Relaxed structures: Co2FeAl

In Co2FeAl, every Al atom was replaced by Ge or In. Each began in the structure of Co2FeAl, and the atoms and the lattice relaxed within its symmetry.

Co2FeIn (Fm-3m), held on the lattice of Co2FeAl, spin-polarized, relaxed in PBEsol (GPAW):
{"group": "Fm-3m", "cell": {"a": 5.642}, "sites": [["Co", "8c", 0.25, 0.25, 0.25], ["Fe", "4b", 0, 0, 0.5], ["In", "4a", 0, 0, 0]]}

Co2FeIn (Fm-3m), held on the lattice of Co2FeAl, spin-polarized, relaxed in PBE (VASP):
{"group": "Fm-3m", "cell": {"a": 5.698}, "sites": [["Co", "8c", 0.25, 0.25, 0.25], ["Fe", "4b", 0, 0, 0.5], ["In", "4a", 0, 0, 0]]}
